Relaxed structures from a DFT study of Na on Si's site in SiC (F-43m); neutral

They can include metastable forms, forms that only their symmetry keeps from distorting, and reference structures, such as a clean host or a free molecule. Many lattices were held, and may come from another functional.

A supercell with the defect (32 C, 1 Na and 31 Si atoms, net moment 3 μB), relaxed in r2SCAN:
64
Lattice="0 8.7081 0 -8.7081 0 0 0 0 8.7081" pbc="T T T"
Si -4.354 0 0
Si -2.2 2.2 0.004
Si -4.354 4.354 0
Si 0 4.354 0
Si -6.508 6.508 0.004
Na -0.002 8.705 0
C -3.268 1.091 1.091
C -5.426 3.283 1.092
C -1.091 3.269 1.091
C -7.618 5.44 1.091
C -3.284 5.425 1.092
C -5.44 7.618 1.091
C -7.445 1.263 1.263
C -1.265 7.443 1.265
Si -2.201 0.005 2.201
Si -4.355 2.181 2.181
Si -0.004 2.2 2.2
Si -6.528 4.354 2.181
Si -2.181 4.355 2.181
Si -8.704 6.508 2.201
Si -4.354 6.528 2.181
Si -6.509 8.704 2.2
C -5.426 1.092 3.283
C -1.091 1.091 3.268
C -7.617 3.283 3.283
C -3.267 3.267 3.267
C -5.442 5.442 3.267
C -1.092 5.425 3.283
C -7.618 7.618 3.268
C -3.284 7.617 3.283
Si -4.354 0 4.354
Si 0 0 4.354
Si -6.528 2.181 4.354
Si -2.181 2.181 4.355
Si -4.354 4.354 4.354
Si 0 4.354 4.354
Si -6.528 6.528 4.355
Si -2.181 6.528 4.354
C -7.618 1.091 5.44
C -3.283 1.092 5.425
C -5.442 3.267 5.442
C -1.092 3.283 5.425
C -7.617 5.425 5.425
C -3.267 5.442 5.442
C -5.425 7.617 5.425
C -1.091 7.618 5.44
Si -6.508 0.005 6.508
Si -8.704 2.2 6.508
Si -4.354 2.181 6.527
Si -6.528 4.355 6.527
Si -2.181 4.354 6.527
Si -4.355 6.528 6.527
Si -0.004 6.508 6.508
Si -2.2 8.704 6.508
C -1.264 1.264 7.445
C -7.444 7.445 7.444
C -5.44 1.091 7.617
C -7.618 3.269 7.617
C -3.283 3.283 7.617
C -5.425 5.425 7.617
C -1.091 5.44 7.618
C -3.268 7.618 7.618
Si -6.509 2.2 8.704
Si -2.201 6.508 8.704

A supercell with the defect (108 C, 1 Na and 107 Si atoms, net moment 3 μB), relaxed in r2SCAN:
216
Lattice="0 13.0622 0 -13.0622 0 0 0 0 13.0622" pbc="T T T"
Si -8.708 0 0
Si -4.354 0 0
Si -6.531 2.179 0
Si -2.203 2.204 0.003
Si -4.367 4.368 0.001
Si 0 4.354 0
Si -10.883 6.531 0
Si -6.531 6.531 0
Si -2.178 6.531 0
Si -8.695 8.695 0.001
Si 0 8.708 0
Si -10.858 10.859 0.003
Si -6.531 10.884 0
Na -0.012 13.05 0.012
C -7.62 1.089 1.089
C -3.269 1.091 1.092
C -9.77 3.292 1.091
C -5.446 3.269 1.09
C -1.092 3.269 1.092
C -11.973 5.443 1.089
C -7.613 5.449 1.09
C -3.269 5.446 1.091
C -9.793 7.617 1.09
C -5.449 7.613 1.09
C -1.089 7.62 1.089
C -11.971 9.793 1.092
C -7.616 9.794 1.091
C -3.293 9.769 1.092
C -9.793 11.971 1.092
C -5.443 11.973 1.089
C -11.796 1.267 1.267
C -1.278 11.784 1.278
Si -6.531 0 2.178
Si -2.208 0.005 2.208
Si -8.702 2.182 2.181
Si -4.359 2.181 2.18
Si -0.003 2.204 2.203
Si -10.88 4.36 2.181
Si -6.531 4.357 2.179
Si -2.18 4.359 2.18
Si -8.705 6.531 2.179
Si -4.357 6.531 2.18
Si 0 6.531 2.178
Si -10.881 8.704 2.18
Si -6.531 8.705 2.18
Si -2.182 8.701 2.182
Si -13.057 10.854 2.208
Si -8.703 10.882 2.18
Si -4.361 10.881 2.182
Si -10.858 13.06 2.203
C -9.77 1.092 3.292
C -5.446 1.09 3.269
C -1.092 1.091 3.269
C -11.97 3.292 3.292
C -7.616 3.27 3.269
C -3.268 3.268 3.268
C -9.792 5.446 3.269
C -5.443 5.443 3.268
C -1.091 5.446 3.269
C -11.972 7.617 3.269
C -7.619 7.619 3.268
C -3.27 7.616 3.27
C -9.794 9.794 3.268
C -5.446 9.793 3.27
C -1.092 9.769 3.293
C -11.971 11.971 3.269
C -7.616 11.972 3.269
C -3.293 11.97 3.293
Si -4.368 0.002 4.368
Si 0 0 4.354
Si -10.88 2.182 4.36
Si -6.531 2.18 4.356
Si -2.18 2.181 4.359
Si -8.706 4.356 4.356
Si -4.356 4.356 4.356
Si -0.001 4.368 4.367
Si -10.882 6.531 4.356
Si -6.531 6.531 4.355
Si -2.18 6.531 4.357
Si -13.06 8.694 4.368
Si -8.706 8.707 4.356
Si -4.356 8.706 4.356
Si -10.881 10.882 4.359
Si -6.531 10.883 4.357
Si -2.182 10.881 4.361
Si -8.695 13.061 4.367
C -11.973 1.089 5.442
C -7.613 1.091 5.449
C -3.269 1.09 5.446
C -9.793 3.27 5.446
C -5.443 3.268 5.443
C -1.09 3.269 5.446
C -11.971 5.449 5.449
C -7.619 5.444 5.444
C -3.268 5.443 5.443
C -9.794 7.619 5.443
C -5.444 7.619 5.444
C -1.09 7.613 5.449
C -11.972 9.793 5.446
C -7.619 9.795 5.443
C -3.27 9.793 5.446
C -9.793 11.972 5.446
C -5.449 11.972 5.449
C -1.089 11.973 5.443
Si -10.883 0 6.531
Si -6.531 0 6.531
Si -2.178 0 6.531
Si -8.705 2.18 6.531
Si -4.356 2.18 6.531
Si 0 2.179 6.531
Si -10.882 4.357 6.531
Si -6.531 4.356 6.531
Si -2.179 4.357 6.531
Si -8.706 6.531 6.531
Si -4.355 6.531 6.531
Si 0 6.531 6.531
Si -10.882 8.706 6.531
Si -6.531 8.707 6.531
Si -2.18 8.705 6.531
Si -8.705 10.883 6.531
Si -4.357 10.883 6.531
Si 0 10.884 6.531
C -9.793 1.091 7.616
C -5.449 1.091 7.613
C -1.089 1.089 7.62
C -11.972 3.269 7.616
C -7.619 3.268 7.619
C -3.269 3.27 7.616
C -9.794 5.443 7.619
C -5.444 5.444 7.619
C -1.09 5.449 7.613
C -11.971 7.613 7.613
C -7.619 7.619 7.619
C -3.268 7.619 7.619
C -9.792 9.793 7.616
C -5.443 9.795 7.619
C -1.091 9.794 7.616
C -11.973 11.973 7.62
C -7.613 11.972 7.613
C -3.269 11.972 7.616
Si -8.695 0.002 8.695
Si 0 0 8.708
Si -10.882 2.18 8.704
Si -6.531 2.18 8.705
Si -2.181 2.182 8.702
Si -13.061 4.368 8.695
Si -8.706 4.356 8.706
Si -4.356 4.356 8.706
Si -10.882 6.531 8.705
Si -6.531 6.531 8.706
Si -2.179 6.531 8.705
Si -8.706 8.707 8.706
Si -4.356 8.707 8.706
Si -0.001 8.695 8.695
Si -10.88 10.881 8.702
Si -6.531 10.883 8.705
Si -2.18 10.882 8.703
Si -4.367 13.061 8.695
C -11.971 1.091 9.793
C -7.616 1.091 9.793
C -3.292 1.092 9.77
C -9.794 3.268 9.794
C -5.446 3.27 9.793
C -1.091 3.292 9.77
C -11.972 5.446 9.793
C -7.619 5.443 9.794
C -3.269 5.446 9.792
C -9.793 7.616 9.793
C -5.443 7.619 9.794
C -1.09 7.617 9.793
C -11.97 9.77 9.77
C -7.616 9.793 9.792
C -3.268 9.794 9.794
C -9.77 11.971 9.77
C -5.446 11.972 9.793
C -1.092 11.971 9.793
Si -10.858 0.002 10.858
Si -6.531 0 10.883
Si -13.06 2.204 10.858
Si -8.704 2.18 10.882
Si -4.36 2.182 10.88
Si -10.882 4.358 10.882
Si -6.531 4.357 10.882
Si -2.181 4.36 10.88
Si -8.705 6.531 10.882
Si -4.356 6.531 10.882
Si 0 6.531 10.883
Si -10.88 8.702 10.88
Si -6.531 8.706 10.882
Si -2.18 8.704 10.881
Si -8.702 10.881 10.88
Si -4.359 10.882 10.881
Si -0.003 10.859 10.858
Si -2.203 13.06 10.858
C -1.267 1.267 11.796
C -11.796 11.795 11.796
C -9.793 1.091 11.971
C -5.442 1.089 11.973
C -11.971 3.269 11.971
C -7.616 3.269 11.972
C -3.292 3.292 11.97
C -9.793 5.446 11.972
C -5.449 5.449 11.971
C -1.089 5.443 11.973
C -11.973 7.62 11.973
C -7.613 7.613 11.971
C -3.269 7.617 11.972
C -9.77 9.77 11.97
C -5.446 9.793 11.972
C -1.092 9.793 11.971
C -7.62 11.973 11.973
C -3.269 11.971 11.971
Si -10.858 2.204 13.06
Si -8.695 4.368 13.061
Si -4.368 8.694 13.06
Si -2.208 10.854 13.057

A supercell with the defect (32 C, 1 Na and 31 Si atoms, net moment 3 μB), relaxed in HSE06 with r2SCAN's correction to the forces for the k-mesh:
64
Lattice="0 8.6873 0 -8.6873 0 0 0 0 8.6873" pbc="T T T"
Si -4.343 0.001 -0.001
Si -2.196 2.198 0.005
Si -8.686 4.344 -0.001
Si -4.343 4.345 -0.001
Si -6.49 6.491 0.005
C -3.262 1.087 1.089
C -5.413 3.274 1.09
C -1.089 3.26 1.089
C -7.6 5.426 1.089
C -3.276 5.411 1.09
C -5.427 7.598 1.089
C -7.426 1.261 1.262
C -1.263 7.424 1.263
Si -2.196 0.006 2.196
Si -4.344 2.176 2.175
Si -0.004 2.197 2.196
Si -6.511 4.344 2.175
Si -2.175 4.345 2.175
Si -8.681 6.491 2.196
Si -4.342 6.512 2.175
Si -6.49 8.683 2.196
C -5.413 1.088 3.276
C -1.089 1.087 3.262
C -7.599 3.274 3.276
C -3.26 3.258 3.26
C -5.43 5.427 3.26
C -1.09 5.411 3.276
C -7.6 7.598 3.262
C -3.276 7.597 3.276
Si -8.686 0.001 4.343
Si -4.343 0.001 4.343
Si -6.511 2.177 4.342
Si -2.175 2.177 4.344
Si -8.686 4.345 4.343
Si -4.343 4.344 4.343
Si -6.511 6.512 4.344
Si -2.175 6.512 4.342
C -7.6 1.087 5.428
C -3.276 1.088 5.413
C -5.429 3.258 5.429
C -1.09 3.275 5.413
C -7.599 5.411 5.413
C -3.26 5.427 5.43
C -5.413 7.597 5.413
C -1.089 7.598 5.428
Si -6.489 0.006 6.489
Si -8.681 2.198 6.489
Si -4.342 2.177 6.511
Si -6.511 4.345 6.511
Si -2.175 4.344 6.511
Si -4.344 6.512 6.511
Si -0.004 6.491 6.49
Si -2.196 8.683 6.489
C -1.264 1.262 7.425
C -7.426 7.424 7.426
C -5.428 1.087 7.6
C -7.6 3.26 7.6
C -3.276 3.274 7.599
C -5.413 5.411 7.599
C -1.089 5.426 7.6
C -3.262 7.598 7.6
Na 0 0.003 8.684
Si -6.489 2.198 8.681
Si -2.196 6.491 8.682

A supercell with the defect (32 C, 1 Na and 31 Si atoms, net moment 3 μB), relaxed in PBEsol with r2SCAN's correction to the forces for the k-mesh:
64
Lattice="0 8.7165 0 -8.7165 0 0 0 0 8.7165" pbc="T T T"
Si -4.358 0 0
Si -2.203 2.203 0.004
Si -4.357 4.36 0
Si 0 4.358 0
Si -6.514 6.514 0.004
C -3.274 1.091 1.093
C -5.43 3.286 1.095
C -1.093 3.27 1.093
C -7.626 5.443 1.093
C -3.287 5.429 1.095
C -5.446 7.623 1.093
C -7.449 1.267 1.271
C -1.264 7.452 1.264
Si -2.198 0.005 2.199
Si -4.358 2.183 2.182
Si -0.004 2.202 2.203
Si -6.533 4.358 2.182
Si -2.182 4.36 2.182
Si -8.712 6.518 2.199
Si -4.356 6.535 2.182
Si -6.514 8.712 2.203
C -5.431 1.092 3.288
C -1.093 1.091 3.274
C -7.624 3.286 3.288
C -3.271 3.269 3.271
C -5.448 5.445 3.271
C -1.095 5.43 3.287
C -7.626 7.623 3.274
C -3.287 7.622 3.287
Si -4.357 0 4.357
Si 0.001 0 4.358
Si -6.533 2.183 4.357
Si -2.182 2.183 4.358
Si -4.358 4.359 4.358
Si 0 4.36 4.357
Si -6.533 6.534 4.358
Si -2.182 6.535 4.356
C -7.626 1.091 5.446
C -3.289 1.092 5.43
C -5.448 3.269 5.448
C -1.095 3.286 5.43
C -7.624 5.428 5.431
C -3.271 5.446 5.448
C -5.43 7.621 5.43
C -1.093 7.623 5.446
Si -6.513 0.005 6.513
Si -8.712 2.203 6.513
Si -4.357 2.183 6.533
Si -6.533 4.359 6.533
Si -2.182 4.358 6.533
Si -4.358 6.534 6.533
Si -0.004 6.514 6.514
Si -2.203 8.712 6.514
C -1.272 1.269 7.448
C -7.449 7.446 7.449
C -5.446 1.09 7.626
C -7.626 3.27 7.626
C -3.289 3.286 7.624
C -5.431 5.428 7.624
C -1.093 5.443 7.626
C -3.274 7.623 7.626
Na -8.71 0.01 8.707
Si -6.513 2.203 8.712
Si -2.198 6.518 8.712
